Relaxed structures: NaInSb

In NaInSb, one Sb atom in 12 (8-fold site) was replaced by As, Sn or Te. All runs used one cell of 36 atoms, in which the atoms and the lattice relaxed.

NaInSb (P1), relaxed in r2SCAN (our DFT code):
36
Lattice="6.3014 3.9508 -7.6551 0.32 -10.9783 -0.0535 -7.1669 3.8276 -7.4463" pbc="T T T"
Na -0.845 4.94 -13.067
Sb 1.677 -3.678 -12.788
Sb -0.728 1.79 -12.726
In -0.547 -2.734 -11.092
In 1.538 2.776 -11.1
In -2.951 2.735 -11.03
In -2.698 -5.487 -10.36
In 1.792 -5.445 -10.43
In -0.613 0.023 -10.368
Sb 4.067 -4.577 -8.874
Sb -0.423 -4.618 -8.805
Sb 1.662 0.892 -8.813
Sb -4.912 -4.659 -8.735
Sb -2.828 0.85 -8.743
Na 6.535 -7.017 -7.712
Na 4.13 -1.548 -7.65
Na -2.444 -7.099 -7.573
Na 2.045 -7.058 -7.642
Na -0.36 -1.589 -7.581
Na -4.849 -1.63 -7.511
Na 4.237 -4.397 -5.613
Na 1.833 1.071 -5.551
Na -4.742 -4.48 -5.473
Na -0.252 -4.438 -5.543
Na -2.657 1.03 -5.481
Sb 4.354 -7.547 -5.272
Sb -0.135 -7.588 -5.202
Sb 1.95 -2.078 -5.21
Sb -2.54 -2.119 -5.141
In 2.131 -6.603 -3.576
In -2.359 -6.644 -3.507
In -0.274 -1.134 -3.515
In 2.065 -3.846 -2.852
In -0.02 -9.355 -2.844
In -2.425 -3.887 -2.783
Sb -0.15 -3.018 -1.227

NaInSb (P1), relaxed in PBEsol (our DFT code):
36
Lattice="6.282 3.9499 -7.5102 0.3238 -10.9424 -0.0315 -7.1691 3.8318 -7.3226" pbc="T T T"
Na -0.856 4.947 -12.785
Sb -0.746 1.811 -12.528
In -0.565 -2.708 -10.884
In 1.514 2.783 -10.9
In -2.969 2.744 -10.837
In -2.707 -5.435 -10.171
In 1.777 -5.396 -10.234
In -0.627 0.056 -10.187
Sb 4.047 -4.558 -8.676
Sb -4.92 -4.636 -8.551
Sb -0.436 -4.597 -8.613
Sb -2.84 0.854 -8.566
Sb 1.644 0.894 -8.629
Na 6.526 -6.98 -7.553
Na 2.042 -7.02 -7.491
Na 4.122 -1.529 -7.506
Na -2.442 -7.059 -7.428
Na -4.845 -1.607 -7.381
Na -0.362 -1.568 -7.444
Na -0.25 -4.415 -5.384
Na 4.234 -4.376 -5.447
Na 1.83 1.076 -5.4
Na -4.734 -4.455 -5.321
Na -2.654 1.036 -5.337
Sb 4.343 -7.512 -5.19
Sb -4.624 -7.591 -5.065
Sb -0.141 -7.551 -5.128
Sb -2.544 -2.1 -5.081
Sb 1.939 -2.061 -5.143
In 2.12 -6.579 -3.499
In -0.284 -1.128 -3.452
In -2.364 -6.618 -3.437
In -0.022 -9.306 -2.786
In 2.058 -3.816 -2.802
In -2.425 -3.855 -2.739
Sb -0.155 -3.017 -1.181

NaInSb (P1), relaxed in PBE0 (our DFT code):
36
Lattice="6.2663 3.9393 -7.7175 0.3213 -10.9131 -0.0343 -7.1473 3.8197 -7.522" pbc="T T T"
Na -0.856 4.933 -13.215
Sb 1.659 -3.635 -12.869
Sb -0.737 1.802 -12.819
In -0.556 -2.705 -11.173
In 1.519 2.771 -11.189
In -2.953 2.732 -11.123
In 1.771 -5.391 -10.495
In -2.7 -5.431 -10.43
In -0.625 0.045 -10.445
Sb -0.435 -4.57 -8.873
Sb 4.036 -4.53 -8.938
Sb 1.64 0.906 -8.889
Sb -4.907 -4.61 -8.808
Sb -2.832 0.866 -8.824
Na 2.034 -7.003 -7.683
Na 6.505 -6.964 -7.749
Na 4.109 -1.527 -7.699
Na -2.437 -7.043 -7.618
Na -4.833 -1.607 -7.569
Na -0.362 -1.567 -7.634
Na 4.217 -4.363 -5.677
Na -0.255 -4.403 -5.612
Na -2.651 1.033 -5.562
Na 1.82 1.073 -5.627
Na -4.726 -4.443 -5.547
Sb 4.335 -7.495 -5.282
Sb -0.136 -7.535 -5.216
Sb -2.532 -2.098 -5.167
Sb 1.939 -2.058 -5.232
In 2.12 -6.565 -3.586
In -2.352 -6.604 -3.521
In -0.277 -1.128 -3.536
In 2.051 -3.814 -2.858
In -0.024 -9.291 -2.843
In -2.42 -3.854 -2.793
Sb -0.156 -2.993 -1.236

NaInSb (P1), relaxed in HSE06 (our DFT code):
36
Lattice="6.279 3.9436 -7.7214 0.32 -10.9238 -0.0353 -7.1587 3.8216 -7.5244" pbc="T T T"
Na -0.855 4.937 -13.22
Sb 1.663 -3.639 -12.877
Sb -0.737 1.802 -12.826
In -0.557 -2.709 -11.179
In 1.523 2.774 -11.194
In -2.956 2.733 -11.129
In 1.774 -5.395 -10.501
In -0.626 0.046 -10.45
In -2.705 -5.436 -10.435
Sb -0.437 -4.577 -8.877
Sb 4.043 -4.536 -8.942
Sb 1.643 0.905 -8.892
Sb -4.916 -4.618 -8.811
Sb -2.836 0.864 -8.826
Na 6.517 -6.971 -7.752
Na 2.038 -7.012 -7.687
Na 4.118 -1.53 -7.702
Na -2.441 -7.053 -7.621
Na -4.841 -1.611 -7.57
Na -0.362 -1.57 -7.636
Na 4.224 -4.367 -5.681
Na -0.255 -4.407 -5.615
Na -2.654 1.034 -5.565
Na 1.825 1.075 -5.63
Na -4.734 -4.448 -5.549
Sb 4.342 -7.502 -5.287
Sb -0.137 -7.542 -5.221
Sb -2.537 -2.101 -5.17
Sb 1.943 -2.06 -5.236
In 2.123 -6.571 -3.589
In -2.356 -6.612 -3.523
In -0.277 -1.129 -3.539
In 2.054 -3.816 -2.86
In -0.026 -9.298 -2.845
In -2.425 -3.857 -2.794
Sb -0.157 -2.998 -1.236

NaInSb (P1), relaxed in LDA (CP2K):
36
Lattice="6.0709 3.8751 -7.0817 0.4581 -10.9415 -0.0158 -7.2633 3.926 -7.095" pbc="T T T"
Na -1.091 4.947 -12.101
Sb -0.939 1.827 -12.04
In -0.702 -2.675 -10.422
In -3.153 2.804 -10.416
In 1.291 2.787 -10.412
In -2.787 -5.393 -9.741
In 1.658 -5.41 -9.737
In -0.793 0.069 -9.731
Sb -0.535 -4.56 -8.186
Sb 3.91 -4.577 -8.181
Sb -4.98 -4.543 -8.19
Sb -2.986 0.919 -8.18
Sb 1.458 0.903 -8.176
Na -4.826 -1.555 -7.172
Na -0.381 -1.572 -7.168
Na 4.064 -1.589 -7.163
Na -2.833 3.907 -7.162
Na 1.612 3.89 -7.157
Sb 4.331 -7.561 -4.955
Sb -4.558 -7.527 -4.964
Sb -0.114 -7.544 -4.959
Na -4.71 -4.408 -5.025
Na -0.266 -4.425 -5.02
Na 4.179 -4.442 -5.016
Sb -2.565 -2.065 -4.953
Na 1.728 1.038 -5.01
Na -2.717 1.055 -5.014
Sb 1.88 -2.082 -4.949
In -2.328 -6.568 -3.336
In 2.117 -6.585 -3.331
In -0.335 -1.105 -3.326
In 0.032 -9.302 -2.651
In -2.42 -3.823 -2.645
In 2.025 -3.84 -2.64
Sb -0.168 -2.99 -1.09
Na -0.014 -0.002 -0.071

As substituting for Sb (8-fold site) in NaInSb (P1), 1 in 12, relaxed in r2SCAN (our DFT code):
36
Lattice="6.3494 3.9684 -7.679 0.2474 -10.932 -0.0669 -7.0332 3.7573 -7.3566" pbc="T T T"
Na -0.689 4.894 -13.019
Sb 1.743 -3.666 -12.792
Sb -0.569 1.752 -12.695
In -0.454 -2.745 -11.062
In 1.726 2.755 -11.104
In -2.813 2.666 -10.979
In 1.874 -5.418 -10.434
In -2.61 -5.51 -10.316
In -0.483 -0.002 -10.326
Sb 4.107 -4.477 -8.883
Sb -0.35 -4.637 -8.776
Sb 1.765 0.899 -8.796
Sb -4.811 -4.714 -8.667
Sb -2.702 0.779 -8.67
Na 6.476 -6.926 -7.747
Na 4.106 -1.461 -7.662
Na 1.998 -6.996 -7.642
Na -0.493 -1.607 -7.494
Na -2.695 3.792 -7.483
Na -4.64 -1.692 -7.393
Na 4.226 -4.348 -5.63
Na -0.337 -4.389 -5.508
Na 1.862 1.068 -5.548
Na -4.586 -4.461 -5.402
Na -2.58 0.921 -5.405
Sb 4.311 -7.502 -5.309
Sb -0.149 -7.557 -5.218
Sb 1.92 -2.077 -5.221
As -2.499 -2.11 -4.986
In 2.101 -6.572 -3.59
In -2.354 -6.608 -3.519
In -0.329 -1.142 -3.531
In -0.067 -9.315 -2.861
In -2.4 -3.843 -2.81
In 2.042 -3.829 -2.85
Sb -0.155 -2.991 -1.226

As substituting for Sb (8-fold site) in NaInSb (P1), 1 in 12, relaxed in PBEsol (our DFT code):
36
Lattice="6.303 3.9521 -7.5806 0.2676 -10.8652 -0.0365 -7.0445 3.7671 -7.3012" pbc="T T T"
Na -0.722 4.896 -12.841
Sb -0.601 1.77 -12.594
In 1.672 2.755 -10.98
In -0.484 -2.707 -10.93
In -2.845 2.669 -10.888
In 1.846 -5.352 -10.302
In -2.624 -5.442 -10.207
In -0.517 0.038 -10.228
Sb -0.374 -4.592 -8.653
Sb 4.072 -4.453 -8.731
Sb 1.711 0.907 -8.668
Sb -4.819 -4.668 -8.559
Sb -2.73 0.798 -8.576
Na 6.459 -6.861 -7.621
Na 4.085 -1.437 -7.559
Na 1.997 -6.924 -7.532
Na -0.513 -1.569 -7.413
Na -2.701 3.803 -7.43
Na -4.611 -1.659 -7.329
Na 4.21 -4.317 -5.495
Na -0.349 -4.345 -5.409
Na 1.833 1.07 -5.436
Na -4.569 -4.412 -5.318
Na -2.585 0.933 -5.33
Sb -0.158 -7.488 -5.157
Sb 4.296 -7.448 -5.243
Sb 1.9 -2.059 -5.182
Sb -4.585 -7.561 -5.071
As -2.503 -2.08 -4.943
In 2.091 -6.533 -3.521
In -0.337 -1.13 -3.492
In -2.352 -6.557 -3.447
In -0.061 -9.239 -2.811
In -2.404 -3.79 -2.768
In 2.028 -3.788 -2.812
Sb -0.157 -2.97 -1.186

As substituting for Sb (8-fold site) in NaInSb (P1), 1 in 12, relaxed in PBE0 (our DFT code):
36
Lattice="6.3265 3.961 -7.7494 0.2431 -10.8698 -0.0487 -7.0039 3.7463 -7.423" pbc="T T T"
Na -0.683 4.887 -13.167
Sb 1.739 -3.621 -12.875
Sb -0.569 1.762 -12.788
In 1.718 2.754 -11.195
In -0.452 -2.719 -11.143
In -2.8 2.662 -11.066
In 1.863 -5.365 -10.502
In -2.6 -5.459 -10.381
In -0.482 0.018 -10.404
Sb 4.091 -4.437 -8.953
Sb 1.758 0.915 -8.875
Sb -0.35 -4.589 -8.842
Sb -4.792 -4.665 -8.734
Sb -2.692 0.79 -8.745
Na 6.454 -6.87 -7.792
Na 1.983 -6.942 -7.685
Na 4.089 -1.44 -7.72
Na -0.484 -1.586 -7.553
Na -2.683 3.779 -7.544
Na -4.634 -1.668 -7.45
Na 4.208 -4.316 -5.704
Na -0.339 -4.355 -5.571
Na 1.855 1.071 -5.63
Na -4.568 -4.427 -5.466
Na -2.57 0.928 -5.476
Sb 4.294 -7.454 -5.327
Sb -0.152 -7.506 -5.233
Sb 1.915 -2.056 -5.247
As -2.489 -2.087 -5.004
In 2.094 -6.535 -3.607
In -0.324 -1.135 -3.551
In -2.345 -6.572 -3.524
In -0.065 -9.253 -2.859
In 2.035 -3.799 -2.863
In -2.391 -3.813 -2.817
Sb -0.153 -2.968 -1.236

As substituting for Sb (8-fold site) in NaInSb (P1), 1 in 12, relaxed in HSE06 (our DFT code):
36
Lattice="6.3385 3.965 -7.7522 0.2427 -10.8804 -0.0493 -7.0161 3.7492 -7.4251" pbc="T T T"
Na -0.683 4.892 -13.171
Sb 1.742 -3.625 -12.882
Sb -0.569 1.764 -12.793
In 1.722 2.756 -11.199
In -0.453 -2.721 -11.148
In -2.805 2.664 -11.07
In 1.867 -5.369 -10.506
In -2.606 -5.462 -10.385
In -0.483 0.02 -10.408
Sb 4.098 -4.443 -8.956
Sb 1.762 0.914 -8.877
Sb -0.351 -4.596 -8.845
Sb -4.802 -4.672 -8.736
Sb -2.697 0.789 -8.747
Na 6.465 -6.878 -7.794
Na 1.987 -6.95 -7.687
Na 4.097 -1.443 -7.721
Na -0.487 -1.589 -7.554
Na -4.639 -1.672 -7.451
Na -2.687 3.782 -7.545
Na 4.216 -4.319 -5.706
Na -0.338 -4.36 -5.574
Na 1.859 1.072 -5.632
Na -4.577 -4.432 -5.468
Na -2.574 0.929 -5.478
Sb 4.302 -7.461 -5.331
Sb 1.918 -2.058 -5.251
Sb -0.152 -7.513 -5.237
As -2.493 -2.09 -5.007
In 2.097 -6.541 -3.61
In -0.324 -1.136 -3.554
In -2.349 -6.58 -3.527
In -0.066 -9.261 -2.861
In 2.038 -3.801 -2.864
In -2.396 -3.816 -2.818
Sb -0.154 -2.972 -1.236

Sn substituting for Sb (8-fold site) in NaInSb (P1), 1 in 12, relaxed in r2SCAN (our DFT code):
36
Lattice="6.3427 4.0184 -7.5 0.3171 -11.0925 -0.0227 -7.2147 3.8859 -7.2991" pbc="T T T"
Na -0.857 5.018 -12.763
Sb 1.675 -3.667 -12.482
Sb -0.777 1.853 -12.468
In 1.608 2.8 -10.953
In -0.573 -2.705 -10.827
In -2.979 2.814 -10.787
In 1.759 -5.519 -10.202
In -2.728 -5.508 -10.114
In -0.636 0.082 -10.14
Sb 4.076 -4.674 -8.694
Sb -0.444 -4.624 -8.587
Sb 1.673 0.916 -8.635
Sb -4.958 -4.664 -8.522
Sb -2.854 0.918 -8.527
Na 4.147 -1.542 -7.537
Na 6.284 3.993 -7.51
Na -0.314 -1.563 -7.402
Na 1.739 3.94 -7.44
Na -2.455 -7.126 -7.347
Na -4.915 -1.597 -7.327
Na 4.266 -4.426 -5.474
Na -0.216 -4.459 -5.363
Na 1.864 1.088 -5.395
Na -4.802 -4.503 -5.294
Na -2.659 1.057 -5.298
Sb -0.128 -7.639 -5.053
Sb 4.381 -7.607 -5.146
Sn -2.559 -2.143 -5.147
Sb 1.992 -2.073 -5.103
In 2.154 -6.634 -3.465
In -0.356 -1.172 -3.516
In -2.382 -6.709 -3.373
In -0.001 -9.484 -2.771
In -2.446 -3.868 -2.808
In 2.088 -3.848 -2.778
Sb -0.16 -3.055 -1.202

Sn substituting for Sb (8-fold site) in NaInSb (P1), 1 in 12, relaxed in PBEsol (our DFT code):
36
Lattice="6.3211 4.007 -7.4883 0.3087 -10.9613 0.0246 -7.1661 3.8669 -7.2715" pbc="T T T"
Na -0.836 5.013 -12.709
Sb 1.673 -3.576 -12.434
Sb -0.768 1.881 -12.435
In 1.604 2.798 -10.915
In -0.558 -2.638 -10.76
In -2.95 2.817 -10.727
In 1.771 -5.392 -10.143
In -0.614 0.135 -10.096
In -2.697 -5.382 -10.04
Sb 4.075 -4.603 -8.613
Sb 1.693 0.944 -8.594
Sb -0.421 -4.539 -8.503
Sb -2.818 0.935 -8.466
Sb -4.917 -4.582 -8.433
Na 4.124 -1.484 -7.516
Na 6.236 4 -7.506
Na -0.302 -1.483 -7.366
Na 1.731 3.946 -7.43
Na -2.454 -6.988 -7.28
Na -4.913 -1.522 -7.285
Na 4.248 -4.361 -5.4
Na 1.861 1.1 -5.365
Na -0.198 -4.392 -5.288
Na -2.641 1.067 -5.257
Na -4.785 -4.438 -5.213
Sb 4.357 -7.507 -5.11
Sn -2.545 -2.1 -5.144
Sb 1.989 -2.028 -5.094
Sb -0.129 -7.535 -5.021
In -0.339 -1.16 -3.494
In 2.143 -6.552 -3.421
In -2.369 -6.631 -3.322
In -2.424 -3.811 -2.796
In 2.089 -3.78 -2.758
In 0.001 -9.347 -2.729
Sb -0.154 -3.018 -1.177

Sn substituting for Sb (8-fold site) in NaInSb (P1), 1 in 12, relaxed in HSE06 (our DFT code):
36
Lattice="6.3175 4.0045 -7.5983 0.3207 -11.0106 0.0046 -7.2047 3.878 -7.4075" pbc="T T T"
Na -0.872 5.018 -12.976
Sb 1.658 -3.612 -12.619
Sb -0.787 1.875 -12.609
In 1.598 2.785 -11.088
In -0.571 -2.668 -10.941
In -2.981 2.818 -10.922
In 1.75 -5.448 -10.313
In -0.641 0.12 -10.257
In -2.729 -5.423 -10.224
Sb 4.057 -4.627 -8.785
Sb -0.446 -4.577 -8.686
Sb -2.86 0.944 -8.651
Sb 1.666 0.927 -8.744
Sb -4.959 -4.615 -8.625
Na 4.129 -1.516 -7.625
Na 6.252 3.982 -7.602
Na -0.309 -1.53 -7.48
Na 1.733 3.931 -7.534
Na -2.455 -7.038 -7.411
Na -4.908 -1.563 -7.411
Na 4.251 -4.372 -5.559
Na -0.214 -4.417 -5.458
Na 1.853 1.099 -5.5
Na -4.8 -4.46 -5.394
Na -2.658 1.062 -5.419
Sb 4.37 -7.522 -5.161
Sn -2.553 -2.122 -5.206
Sb -0.125 -7.572 -5.087
Sb 1.99 -2.041 -5.138
In 2.139 -6.587 -3.475
In -0.358 -1.175 -3.55
In -2.376 -6.672 -3.397
In -0.006 -9.401 -2.78
In -2.443 -3.833 -2.836
In 2.074 -3.801 -2.789
Sb -0.174 -3.032 -1.209

Te substituting for Sb (8-fold site) in NaInSb (P1), 1 in 12, relaxed in r2SCAN (our DFT code):
36
Lattice="6.5033 3.9977 -7.7195 0.2544 -10.9162 -0.0166 -7.2136 3.7848 -7.4" pbc="T T T"
Na -0.732 4.968 -13.07
Sb 1.77 -3.601 -12.822
Sb -0.624 1.817 -12.722
In -0.494 -2.725 -11.101
In -2.894 2.704 -11.003
In 1.546 2.827 -11.041
In 1.899 -5.292 -10.422
In -0.551 0.035 -10.361
In -2.691 -5.434 -10.329
Sb 4.195 -4.419 -8.91
Sb -0.384 -4.599 -8.791
Sb 1.773 0.899 -8.838
Sb -4.938 -4.667 -8.685
Sb -2.79 0.803 -8.714
Na 6.629 -6.884 -7.732
Na 2.08 -6.949 -7.629
Na -0.304 -1.58 -7.594
Na 4.235 -1.459 -7.587
Na -4.965 -1.646 -7.486
Na -2.763 3.85 -7.535
Na 4.334 -4.332 -5.612
Na 1.928 1.114 -5.57
Na -0.222 -4.389 -5.508
Na -2.66 1.047 -5.461
Na -4.829 -4.456 -5.399
Sb 4.423 -7.472 -5.312
Sb -0.142 -7.533 -5.212
Sb 2.003 -2.038 -5.218
Te -2.559 -2.081 -5.112
In -2.413 -6.614 -3.557
In 2.172 -6.582 -3.598
In -0.114 -1.096 -3.432
In 2.129 -3.822 -2.861
In -0.068 -9.222 -2.806
In -2.459 -3.895 -2.682
Sb -0.133 -3.034 -1.224

Te substituting for Sb (8-fold site) in NaInSb (P1), 1 in 12, relaxed in PBEsol (our DFT code):
36
Lattice="6.4428 3.9553 -7.637 0.2691 -10.8174 -0.0109 -7.2079 3.7642 -7.3626" pbc="T T T"
Na -0.77 4.927 -12.933
Sb -0.656 1.803 -12.642
In -0.525 -2.7 -11.009
In 1.504 2.801 -10.955
In -2.923 2.679 -10.927
In -2.711 -5.37 -10.259
In 1.862 -5.229 -10.338
In -0.588 0.052 -10.28
Sb 4.141 -4.376 -8.81
Sb -0.412 -4.571 -8.707
Sb 1.722 0.892 -8.746
Sb -4.949 -4.63 -8.617
Sb -2.821 0.796 -8.638
Na 6.597 -6.823 -7.651
Na 2.081 -6.875 -7.565
Na -0.307 -1.568 -7.539
Na 4.213 -1.431 -7.514
Na -2.765 3.822 -7.491
Na -4.937 -1.623 -7.444
Na 4.307 -4.297 -5.519
Na 1.902 1.1 -5.489
Na -0.232 -4.347 -5.429
Na -2.665 1.044 -5.396
Sb 4.402 -7.412 -5.272
Na -4.808 -4.404 -5.333
Sb -0.143 -7.463 -5.194
Sb 1.983 -2.024 -5.192
Sb -4.714 -7.518 -5.098
Te -2.553 -2.054 -5.088
In 2.154 -6.532 -3.562
In -2.406 -6.552 -3.54
In -0.134 -1.088 -3.412
In -0.076 -9.127 -2.79
In 2.103 -3.78 -2.836
In -2.46 -3.844 -2.674
Sb -0.145 -3.01 -1.2

Te substituting for Sb (8-fold site) in NaInSb (P1), 1 in 12, relaxed in HSE06 (our DFT code):
36
Lattice="6.4509 4.0073 -7.7723 0.2586 -10.9158 0.0023 -7.1813 3.801 -7.4686" pbc="T T T"
Na -0.747 4.987 -13.205
Sb 1.748 -3.577 -12.884
Sb -0.637 1.839 -12.811
In -0.504 -2.708 -11.161
In -2.893 2.723 -11.083
In 1.517 2.847 -11.113
In 1.874 -5.27 -10.478
In -2.688 -5.413 -10.393
In -0.564 0.056 -10.437
Sb 4.156 -4.414 -8.953
Sb 1.742 0.927 -8.902
Sb -0.397 -4.581 -8.843
Sb -2.79 0.83 -8.788
Sb -4.919 -4.647 -8.742
Na 6.587 -6.881 -7.755
Na 2.064 -6.945 -7.658
Na -0.303 -1.577 -7.645
Na 4.208 -1.465 -7.634
Na -2.755 3.857 -7.593
Na -4.937 -1.64 -7.542
Na 4.302 -4.329 -5.67
Na -0.228 -4.379 -5.572
Na 1.91 1.118 -5.642
Na -4.802 -4.443 -5.468
Na -2.651 1.059 -5.544
Sb 4.394 -7.465 -5.311
Sb -0.145 -7.522 -5.217
Sb 1.987 -2.031 -5.244
Te -2.548 -2.06 -5.135
In -2.399 -6.608 -3.55
In 2.156 -6.579 -3.595
In -0.117 -1.089 -3.447
In 2.11 -3.815 -2.873
In -0.068 -9.213 -2.805
In -2.449 -3.88 -2.696
Sb -0.135 -3.017 -1.231
